Relaxed structures: RbIn2TiCl6

Biaxial strain was applied to RbIn2TiCl6 in the (0001) plane. Positive strain is tensile. Indices refer to the conventional cell of the ordered crystal (R3). The atoms and the rest of the lattice relaxed, so that the only stress is the imposed one.

RbIn2TiCl6 (R3), -1.5% biaxial strain in the (0001) plane, spin-polarized, relaxed in PBEsol (VASP):
{"group": "R3", "cell": {"a": 7.385, "c": 19.273}, "sites": [["Cl", "9b", 0.0383, 0.2882, 0.5594], ["Cl", "9b", 0.0833, 0.6842, 0.0803], ["In", "3a", 0, 0, 0.2881], ["In", "3a", 0, 0, 0.7974], ["Rb", "3a", 0, 0, 0.998], ["Ti", "3a", 0, 0, 0.4908]]}

RbIn2TiCl6 (R3), -0.75% biaxial strain in the (0001) plane, spin-polarized, relaxed in PBEsol (VASP):
{"group": "R3", "cell": {"a": 7.442, "c": 19.013}, "sites": [["Cl", "9b", 0.0389, 0.287, 0.5603], ["Cl", "9b", 0.0835, 0.6814, 0.0795], ["In", "3a", 0, 0, 0.2863], ["In", "3a", 0, 0, 0.7968], ["Rb", "3a", 0, 0, 0.9996], ["Ti", "3a", 0, 0, 0.4912]]}

RbIn2TiCl6 (R3), +0.75% biaxial strain in the (0001) plane, spin-polarized, relaxed in PBEsol (VASP):
{"group": "R3", "cell": {"a": 7.554, "c": 18.427}, "sites": [["Cl", "9b", 0.0402, 0.2844, 0.5628], ["Cl", "9b", 0.0846, 0.6771, 0.0777], ["In", "3a", 0, 0, 0.282], ["In", "3a", 0, 0, 0.7944], ["Rb", "3a", 0, 0, 0.003], ["Ti", "3a", 0, 0, 0.4922]]}

RbIn2TiCl6 (R3), +1.5% biaxial strain in the (0001) plane, spin-polarized, relaxed in PBEsol (VASP):
{"group": "R3", "cell": {"a": 7.61, "c": 18.101}, "sites": [["Cl", "9b", 0.0407, 0.2831, 0.5643], ["Cl", "9b", 0.0855, 0.6756, 0.0768], ["In", "3a", 0, 0, 0.2797], ["In", "3a", 0, 0, 0.7925], ["Rb", "3a", 0, 0, 0.0048], ["Ti", "3a", 0, 0, 0.4929]]}

RbIn2TiCl6 (R3), +1.5% biaxial strain in the (0001) plane, other dimensions held, spin-polarized, relaxed in PBEsol (VASP):
{"group": "R3", "cell": {"a": 7.61, "c": 18.745}, "sites": [["Cl", "9b", 0.0118, 0.7531, 0.5883], ["Cl", "9b", 0.0901, 0.3831, 0.1057], ["In", "3a", 0, 0, 0.2046], ["In", "3a", 0, 0, 0.7143], ["Rb", "3a", 0, 0, 0.9976], ["Ti", "3a", 0, 0, 0.5081]]}
